Relaxed structures: RbAg3Te2

In RbAg3Te2, a fraction x of the Rb atoms was replaced by Cs. Every composition used one cell of 12 atoms with 2 of these sites, and the atoms and the lattice relaxed.

RbAg3Te2 (C2/m), relaxed in HSE06 (our DFT code):
{"group": "C2/m", "cell": {"a": 10.568, "b": 6.098, "c": 7.153, "beta": 90.01}, "sites": [["Ag", "2d", 0, 0.5, 0.5], ["Ag", "4f", 0.25, 0.25, 0.5], ["Rb", "2a", 0, 0, 0], ["Te", "4i", 0.1667, 0.5, 0.7813]]}

RbAg3Te2 (C2/m), relaxed in PBEsol (our DFT code):
{"group": "C2/m", "cell": {"a": 10.176, "b": 5.877, "c": 6.89, "beta": 90.01}, "sites": [["Ag", "2d", 0, 0.5, 0.5], ["Ag", "4f", 0.25, 0.25, 0.5], ["Rb", "2a", 0, 0, 0], ["Te", "4i", 0.1667, 0.5, 0.2041]]}

RbAg3Te2 (C2/m), relaxed in r2SCAN (our DFT code):
{"group": "C2/m", "cell": {"a": 10.242, "b": 5.915, "c": 7.245, "beta": 90.01}, "sites": [["Ag", "2d", 0, 0.5, 0.5], ["Ag", "4f", 0.25, 0.25, 0.5], ["Rb", "2a", 0, 0, 0], ["Te", "4i", 0.1667, 0.5, 0.2148]]}

RbAg3Te2 (C2/m), relaxed in r2SCAN+D4 (our DFT code):
{"group": "C2/m", "cell": {"a": 10.194, "b": 5.887, "c": 7.052, "beta": 90.01}, "sites": [["Ag", "2d", 0, 0.5, 0.5], ["Ag", "4f", 0.25, 0.25, 0.5], ["Rb", "2a", 0, 0, 0], ["Te", "4i", 0.1667, 0.5, 0.2068]]}

RbAg3Te2 (C2/m), relaxed in HISS (our DFT code):
{"group": "C2/m", "cell": {"a": 10.526, "b": 6.073, "c": 7.112, "beta": 90.01}, "sites": [["Ag", "2d", 0, 0.5, 0.5], ["Ag", "4f", 0.25, 0.25, 0.5], ["Rb", "2a", 0, 0, 0], ["Te", "4i", "1/6", 0.5, 0.7828]]}

RbAg3Te2 (started in C2/m), relaxed in rev-vdW-DF2 (CP2K):
{"group": "P-3m1", "cell": {"a": 6.035, "c": 6.778}, "sites": [["Ag", "3f", 0, 0.5, 0.5], ["Rb", "1a", 0, 0, 0], ["Te", "2d", "1/3", "2/3", 0.1903]]}

CsRbAg6Te4 (C2/m), relaxed in PBEsol (our DFT code):
{"group": "C2/m", "cell": {"a": 17.417, "b": 5.915, "c": 10.24, "beta": 125.96}, "sites": [["Ag", "4e", 0.25, 0.25, 0], ["Ag", "4f", 0.25, 0.25, 0.5], ["Ag", "4i", 0.2465, 0.5, 0.2484], ["Cs", "2a", 0, 0, 0], ["Rb", "2d", 0, 0.5, 0.5], ["Te", "4i", 0.1048, 0.5, 0.2777], ["Te", "4i", 0.1079, 0, 0.7689]]}

CsRbAg6Te4 (C2/m), relaxed in r2SCAN (our DFT code):
{"group": "C2/m", "cell": {"a": 18.033, "b": 5.962, "c": 10.325, "beta": 124.86}, "sites": [["Ag", "4e", 0.25, 0.25, 0], ["Ag", "4f", 0.25, 0.25, 0.5], ["Ag", "4i", 0.2457, 0.5, 0.2477], ["Cs", "2a", 0, 0, 0], ["Rb", "2d", 0, 0.5, 0.5], ["Te", "4i", 0.1097, 0.5, 0.2838], ["Te", "4i", 0.1132, 0, 0.7731]]}

CsRbAg6Te4 (C2/m), relaxed in SCAN+rVV10 (VASP):
{"group": "C2/m", "cell": {"a": 17.211, "b": 5.961, "c": 10.252, "beta": 126.22}, "sites": [["Ag", "4e", 0.25, 0.25, 0], ["Ag", "4f", 0.25, 0.25, 0.5], ["Ag", "4i", 0.2449, 0.5, 0.2412], ["Cs", "2a", 0, 0, 0], ["Rb", "2d", 0, 0.5, 0.5], ["Te", "4i", 0.1023, 0.5, 0.9272], ["Te", "4i", 0.1073, 0, 0.4497]]}

CsRbAg6Te4 (C2/m), relaxed in HISS (our DFT code):
{"group": "C2/m", "cell": {"a": 17.955, "b": 6.124, "c": 10.613, "beta": 126.13}, "sites": [["Ag", "4e", 0.25, 0.25, 0], ["Ag", "4f", 0.25, 0.25, 0.5], ["Ag", "4i", 0.2467, 0.5, 0.2491], ["Cs", "2a", 0, 0, 0], ["Rb", "2d", 0, 0.5, 0.5], ["Te", "4i", 0.1108, 0.5, 0.2835], ["Te", "4i", 0.114, 0, 0.7755]]}

CsRbAg6Te4 (C2/m), relaxed in rev-vdW-DF2 (CP2K):
{"group": "C2/m", "cell": {"a": 17.244, "b": 6.113, "c": 10.593, "beta": 127.84}, "sites": [["Ag", "4e", 0.25, 0.25, 0], ["Ag", "4f", 0.25, 0.25, 0.5], ["Ag", "4i", 0.2449, 0.5, 0.2482], ["Cs", "2a", 0, 0, 0], ["Rb", "2d", 0, 0.5, 0.5], ["Te", "4i", 0.0954, 0.5, 0.2706], ["Te", "4i", 0.1002, 0, 0.7589]]}

CsAg3Te2 (C2/m), relaxed in HSE06 (our DFT code):
{"group": "C2/m", "cell": {"a": 10.747, "b": 6.201, "c": 7.436, "beta": 90.03}, "sites": [["Ag", "2d", 0, 0.5, 0.5], ["Ag", "4f", 0.25, 0.25, 0.5], ["Cs", "2a", 0, 0, 0], ["Te", "4i", 0.1667, 0.5, 0.7662]]}

CsAg3Te2 (C2/m), relaxed in PBEsol (our DFT code):
{"group": "C2/m", "cell": {"a": 10.284, "b": 5.941, "c": 7.251, "beta": 90.02}, "sites": [["Ag", "2d", 0, 0.5, 0.5], ["Ag", "4f", 0.25, 0.25, 0.5], ["Cs", "2a", 0, 0, 0], ["Te", "4i", 0.1666, 0.5, 0.2219]]}

CsAg3Te2 (C2/m), relaxed in r2SCAN (our DFT code):
{"group": "C2/m", "cell": {"a": 10.392, "b": 6.001, "c": 7.585, "beta": 90.01}, "sites": [["Ag", "2d", 0, 0.5, 0.5], ["Ag", "4f", 0.25, 0.25, 0.5], ["Cs", "2a", 0, 0, 0], ["Te", "4i", 0.1667, 0.5, 0.2313]]}
